Relaxed structures: In4GaAs4Sb

In In4GaAs4Sb, every Ga atom was replaced by B or Al. Each began in the structure of In4GaAs4Sb, and the atoms and the lattice relaxed within its symmetry.

In4GaAs4Sb (R3m), relaxed in mBEEF (VASP):
{"group": "R3m", "cell": {"a": 4.326, "c": 53.108}, "sites": [["As", "3a", 0, 0, 0.1533], ["As", "3a", 0, 0, 0.3465], ["As", "3a", 0, 0, 0.5537], ["As", "3a", 0, 0, 0.9469], ["Ga", "3a", 0, 0, 0.6006], ["In", "3a", 0, 0, 0.2035], ["In", "3a", 0, 0, 0.3958], ["In", "3a", 0, 0, 0.8029], ["In", "3a", 0, 0, 0.9968], ["Sb", "3a", 0, 0, 0.7501]]}

In4GaAs4Sb (R3m), relaxed in HSEsol (our DFT code):
{"group": "R3m", "cell": {"a": 4.279, "c": 52.549}, "sites": [["As", "3a", 0, 0, 0.1536], ["As", "3a", 0, 0, 0.3465], ["As", "3a", 0, 0, 0.5533], ["As", "3a", 0, 0, 0.9466], ["Ga", "3a", 0, 0, 0.5997], ["In", "3a", 0, 0, 0.2034], ["In", "3a", 0, 0, 0.3961], ["In", "3a", 0, 0, 0.8036], ["In", "3a", 0, 0, 0.9966], ["Sb", "3a", 0, 0, 0.7506]]}

In4BAs4Sb (R3m), unstable to distortion according to a learned potential, relaxed in HSE06 (our DFT code):
{"group": "R3m", "cell": {"a": 4.218, "c": 52.204}, "sites": [["As", "3a", 0, 0, 0.0576], ["As", "3a", 0, 0, 0.4417], ["As", "3a", 0, 0, 0.6555], ["As", "3a", 0, 0, 0.8434], ["B", "3a", 0, 0, 0.4024], ["In", "3a", 0, 0, 0.0071], ["In", "3a", 0, 0, 0.195], ["In", "3a", 0, 0, 0.6056], ["In", "3a", 0, 0, 0.793], ["Sb", "3a", 0, 0, 0.2487]]}

In4BAs4Sb (R3m), unstable to distortion according to a learned potential, relaxed in LDA (CP2K):
{"group": "R3m", "cell": {"a": 4.17, "c": 51.706}, "sites": [["As", "3a", 0, 0, 0.1568], ["As", "3a", 0, 0, 0.3443], ["As", "3a", 0, 0, 0.5587], ["As", "3a", 0, 0, 0.9419], ["B", "3a", 0, 0, 0.5981], ["In", "3a", 0, 0, 0.2073], ["In", "3a", 0, 0, 0.394], ["In", "3a", 0, 0, 0.8052], ["In", "3a", 0, 0, 0.9923], ["Sb", "3a", 0, 0, 0.7514]]}

In4AlAs4Sb (R3m), relaxed in r2SCAN (our DFT code) (doubtful: two programs disagree under PBEsol):
{"group": "R3m", "cell": {"a": 4.319, "c": 53.104}, "sites": [["Al", "3a", 0, 0, 0.4002], ["As", "3a", 0, 0, 0.0539], ["As", "3a", 0, 0, 0.4464], ["As", "3a", 0, 0, 0.6537], ["As", "3a", 0, 0, 0.8461], ["In", "3a", 0, 0, 0.0038], ["In", "3a", 0, 0, 0.1962], ["In", "3a", 0, 0, 0.6042], ["In", "3a", 0, 0, 0.7964], ["Sb", "3a", 0, 0, 0.2493]]}

In4AlAs4Sb (R3m), relaxed in PBEsol (our DFT code) (doubtful: two programs disagree under PBEsol):
{"group": "R3m", "cell": {"a": 4.305, "c": 52.886}, "sites": [["Al", "3a", 0, 0, 0.6], ["As", "3a", 0, 0, 0.1538], ["As", "3a", 0, 0, 0.3463], ["As", "3a", 0, 0, 0.5536], ["As", "3a", 0, 0, 0.946], ["In", "3a", 0, 0, 0.2037], ["In", "3a", 0, 0, 0.3957], ["In", "3a", 0, 0, 0.8039], ["In", "3a", 0, 0, 0.9962], ["Sb", "3a", 0, 0, 0.7508]]}

In4AlAs4Sb (R3m), relaxed in mBEEF (VASP):
{"group": "R3m", "cell": {"a": 4.32, "c": 53.049}, "sites": [["Al", "3a", 0, 0, 0.5997], ["As", "3a", 0, 0, 0.1537], ["As", "3a", 0, 0, 0.3465], ["As", "3a", 0, 0, 0.5535], ["As", "3a", 0, 0, 0.9461], ["In", "3a", 0, 0, 0.2035], ["In", "3a", 0, 0, 0.3962], ["In", "3a", 0, 0, 0.8037], ["In", "3a", 0, 0, 0.9964], ["Sb", "3a", 0, 0, 0.7506]]}

In4AlAs4Sb (R3m), relaxed in HSE06 (our DFT code):
{"group": "R3m", "cell": {"a": 4.319, "c": 53.065}, "sites": [["Al", "3a", 0, 0, 0.4002], ["As", "3a", 0, 0, 0.0538], ["As", "3a", 0, 0, 0.4465], ["As", "3a", 0, 0, 0.6536], ["As", "3a", 0, 0, 0.8462], ["In", "3a", 0, 0, 0.0037], ["In", "3a", 0, 0, 0.1962], ["In", "3a", 0, 0, 0.6041], ["In", "3a", 0, 0, 0.7964], ["Sb", "3a", 0, 0, 0.2493]]}

In4AlAs4Sb (R3m), relaxed in HSEsol (our DFT code):
{"group": "R3m", "cell": {"a": 4.278, "c": 52.481}, "sites": [["Al", "3a", 0, 0, 0.4001], ["As", "3a", 0, 0, 0.0537], ["As", "3a", 0, 0, 0.4466], ["As", "3a", 0, 0, 0.6536], ["As", "3a", 0, 0, 0.8463], ["In", "3a", 0, 0, 0.0036], ["In", "3a", 0, 0, 0.1964], ["In", "3a", 0, 0, 0.604], ["In", "3a", 0, 0, 0.7965], ["Sb", "3a", 0, 0, 0.2494]]}

In4AlAs4Sb (R3m), relaxed in LDA (CP2K):
{"group": "R3m", "cell": {"a": 4.275, "c": 52.492}, "sites": [["Al", "3a", 0, 0, 0.6], ["As", "3a", 0, 0, 0.1538], ["As", "3a", 0, 0, 0.3463], ["As", "3a", 0, 0, 0.5536], ["As", "3a", 0, 0, 0.946], ["In", "3a", 0, 0, 0.2036], ["In", "3a", 0, 0, 0.3959], ["In", "3a", 0, 0, 0.8038], ["In", "3a", 0, 0, 0.9962], ["Sb", "3a", 0, 0, 0.7507]]}
